Monoclinic TeSi3O8 from first principles

The starting structure is that of SiO2 (P4_12_12), with 1/4 of the Si replaced by Te in one ordered arrangement.

How was it computed?
PBEsol: plane-wave DFT (VASP), gave the structure
HSE06@PBE: hybrid DFT (GPAW), at the PBEsol geometry
MACE-MPA-0: machine-learned potential, relaxed for itself
r2SCAN: meta-GGA DFT (GPAW), at the PBEsol geometry

Computing times, on virtual CPUs of a shared server
Method | k-points | One run
PBEsol (VASP) | 5×5×3 | not given
r2SCAN (GPAW) | 5×5×3 | 5.2 min on 6 CPUs
HSE06@PBE (GPAW) | 3×3×2 | 1.8 min on 4 CPUs
MACE-MPA-0 | n/a | under 1 s on 1 CPU
One run is the wall time to compute the 12-atom cell from scratch, at fixed geometry with those k-points, plus any analysis of its bands, orbitals and charges, which differs between methods.

Spin-orbit coupling is left out of the properties listed below, though the crystal holds Te.

Where are the atoms?
The crystal is monoclinic (C2). Its primitive cell in POSCAR format:
TeSi3O8
1.0
3.8158 -3.1459 -0.2085
3.8158 3.1459 -0.2085
-0.4081 0 7.7898
O Si Te
8 3 1
Direct
0.8948 0.7993 0.0674
0.0775 0.2371 0.5986
0.7629 0.9225 0.4014
0.2576 0.5831 0.837
0.2007 0.1052 0.9326
0.4169 0.7424 0.163
0.5921 0.1331 0.7129
0.8669 0.4079 0.2871
0.7423 0.7154 0.2252
0.1941 0.8059 0
0.2846 0.2577 0.7748
0.7096 0.2904 0.5

Si has 4 O at 1.62 to 1.65 Å; Te has 4 O at 1.90 to 2.06 Å.

What is known of its stability?
At 0 K, MACE-MPA-0 finds it unstable, with imaginary vibration at the zone centre (down to 43i cm⁻¹).

What does the calculation predict?
Property | Method and value
Band gap (eV) | PBEsol gives 3.84, HSE06@PBE gives 5.31, r2SCAN gives 4.23
Formation energy (eV/atom) | PBEsol gives −2.371
Volume per atom (Å³) | PBEsol gives 15.54, MACE-MPA-0 gives 16.44

In PBEsol the valence edge is mainly O p; the conduction edge is mainly Te p and O p.